Relaxed structures: BaCaIrGa

Films of BaCaIrGa with (11-20) faces were cut to different thicknesses. Each has the bulk's composition, and bare surfaces. Indices refer to the conventional cell of the ordered crystal (R3m). The in-plane lattice was held at the bulk's, and all atoms relaxed.

BaCaIrGa (R3m), relaxed in r2SCAN:
{"group": "R3m", "cell": {"a": 4.331, "c": 24.114}, "sites": [["Ba", "3a", 0, 0, 0.9985], ["Ca", "3a", 0, 0, 0.8317], ["Ga", "3a", 0, 0, 0.5718], ["Ir", "3a", 0, 0, 0.24]]}

The (11-20) surface of BaCaIrGa (R3m), 4.3 Å film, relaxed in r2SCAN:
8
Lattice="8.4181 0.0706 0 -2.2877 7.1435 0 0 0 15.1563" pbc="T T F"
Ga 2.008 0.135 6.079
Ba -0.726 3.213 6.155
Ca 2.979 4.414 6.89
Ir 1.674 2.014 7.561
Ir 0.53 5.586 7.595
Ca 4.123 0.842 8.266
Ba -1.87 6.785 9.001
Ga 0.864 3.707 9.077

The (11-20) surface of BaCaIrGa (R3m), 4.3 Å film, relaxed in PBEsol:
8
Lattice="8.1271 -0.0164 0 -2.2823 7.1264 0 0 0 15.1563" pbc="T T F"
Ga 1.935 0.112 6.069
Ba -0.77 3.195 6.188
Ca 2.871 4.369 6.882
Ir 1.593 1.984 7.562
Ir 0.452 5.547 7.594
Ca 4.012 0.806 8.274
Ba -1.911 6.758 8.968
Ga 0.794 3.676 9.088

The (11-20) surface of BaCaIrGa (R3m), 6.5 Å film, relaxed in r2SCAN:
12
Lattice="8.4181 0.0706 0 -2.2877 7.1435 0 0 0 17.3125" pbc="T T F"
Ba -0.854 3.418 6.054
Ga 0.268 6.759 6.537
Ir 1.644 1.903 6.658
Ca 2.739 4.648 6.662
Ca 3.741 1.481 8.656
Ga 1.125 3.152 8.656
Ir 0.739 5.585 8.656
Ba -2.26 7.086 8.656
Ir 1.644 1.903 10.654
Ca 2.739 4.648 10.651
Ga 0.268 6.759 10.775
Ba -0.854 3.418 11.258

The (11-20) surface of BaCaIrGa (R3m), 6.5 Å film, relaxed in PBEsol:
12
Lattice="8.1271 -0.0164 0 -2.2823 7.1264 0 0 0 17.3125" pbc="T T F"
Ba -0.909 3.4 6.115
Ga 0.201 6.719 6.523
Ir 1.576 1.873 6.661
Ca 2.627 4.602 6.674
Ca 3.626 1.444 8.656
Ga 1.044 3.111 8.656
Ir 0.64 5.534 8.656
Ba -2.261 7.081 8.656
Ca 2.627 4.602 10.639
Ir 1.576 1.873 10.652
Ga 0.201 6.719 10.79
Ba -0.909 3.4 11.197

The (11-20) surface of BaCaIrGa (R3m), 8.6 Å film, relaxed in r2SCAN:
16
Lattice="8.4181 0.0706 0 -2.2877 7.1435 0 0 0 19.4688" pbc="T T F"
Ba -0.814 3.471 6.168
Ga 0.289 6.815 6.406
Ca 2.799 4.617 6.74
Ir 1.72 1.938 6.801
Ir 0.599 5.477 8.445
Ba 6.086 7.172 8.475
Ca 3.795 1.344 8.682
Ga 1.237 3.077 8.868
Ga 0.093 6.648 10.601
Ca 2.651 4.916 10.787
Ir 1.743 1.905 11.023
Ba 7.23 3.6 10.994
Ca 3.942 1.045 12.728
Ir 0.577 5.51 12.668
Ga 1.433 3.243 13.063
Ba -1.958 7.043 13.301

The (11-20) surface of BaCaIrGa (R3m), 8.6 Å film, relaxed in PBEsol:
16
Lattice="8.1271 -0.0164 0 -2.2823 7.1264 0 0 0 19.4688" pbc="T T F"
Ba -0.871 3.461 6.249
Ga 0.222 6.787 6.378
Ca 2.686 4.557 6.739
Ir 1.636 1.911 6.812
Ir 0.523 5.435 8.419
Ba 5.795 7.065 8.465
Ca 3.672 1.302 8.684
Ga 1.158 3.039 8.886
Ga 0.017 6.603 10.582
Ca 2.531 4.865 10.785
Ir 1.664 1.872 11.049
Ba 6.937 3.501 11.004
Ca 3.827 0.994 12.73
Ir 0.495 5.474 12.657
Ga 1.363 3.224 13.091
Ba -2.012 7.024 13.22
